Pt4Al7Sn (P-43m)

Pt4Al7Sn was modelled from PtSn2 (Fm-3m) by replacing 87.5% of the Sn by Al in an ordered pattern.

Method
The geometry is from r2SCAN (VASP, 450 eV cutoff) under symmetry constraints. Values from PBEsol (VASP) follow a separate relaxation.

Computing times, on virtual CPUs of a shared Intel Xeon server
Method | k-points | One run
r2SCAN (VASP) | 5×5×5 | 1.9 min on 1 CPU
PBEsol (VASP) | 5×5×5 | 43 s on 1 CPU
TPSS (VASP) | 5×5×5 | 2.2 min on 1 CPU
r2SCAN-L (VASP) | 5×5×5 | 1.8 min on 1 CPU
One run is the wall time to compute the 12-atom cell from scratch, at fixed geometry with those k-points, plus any analysis of its bands, orbitals and charges, which differs between methods.

The thermal expansion is from quasi-harmonic theory to first order, for the perfect crystal. Against 74 measured crystals, r2SCAN's mean coefficient was typically 10% off, and one time in ten 30% or more. PBEsol's was no worse, at 9% and 21%. The phonons were computed in supercells, with k-meshes of their own and a smearing of 0.3 eV. The learned potential's expansion is only a rough guide: typically 10% off PBEsol's, and at times a third or more. A metal's electrons add a small part, which the learned potential leaves out. The heat capacity is that of harmonic phonons and any free electrons at the static lattice, with the work of expansion. Against 65 measured crystals, the heat capacity in r2SCAN or PBEsol was typically 1.5% off, and one time in ten 5% or more.

Structure
The crystal is cubic (P-43m). Its primitive cell in extended XYZ format, in Å:
12
Lattice="0 -5.971 0 -5.971 0 0 0 0 -5.971" pbc="T T T"
Al -4.478 -4.478 -4.478
Al -1.493 -4.478 -1.493
Al -4.478 -1.493 -1.493
Al -1.493 -1.493 -4.478
Al -1.493 -1.493 -1.493
Al -4.478 -1.493 -4.478
Al -1.493 -4.478 -4.478
Sn -4.478 -4.478 -1.493
Pt -0.04 -0.04 -5.931
Pt -2.945 -0.04 -3.026
Pt -0.04 -2.945 -3.026
Pt -2.945 -2.945 -5.931

Stability
At 0 K, r2SCAN finds no imaginary vibration at the zone centre. Its r2SCAN energy of mixing from PtSn2 and PtAl2 in the Fm-3m structure is +14 meV/atom.

Properties
Property | r2SCAN | PBEsol
Formation energy (eV/atom) | −0.905 | −0.821
Volume per atom (Å³) | 17.74 | 17.67
Mean linear thermal expansion coefficient at 300 K (10⁻⁶/K) | 8.44 | 8.56
Heat capacity at constant pressure at 300 K (J/(K·mol of atoms)) | 23.4 | 23.4

It has no band gap in r2SCAN, and the states at the Fermi level are mainly Pt p and Pt d. The machine-learned potential PET-OMAD-S disagrees on the mean linear thermal expansion coefficient at 300 K, giving 11.19 × 10⁻⁶/K.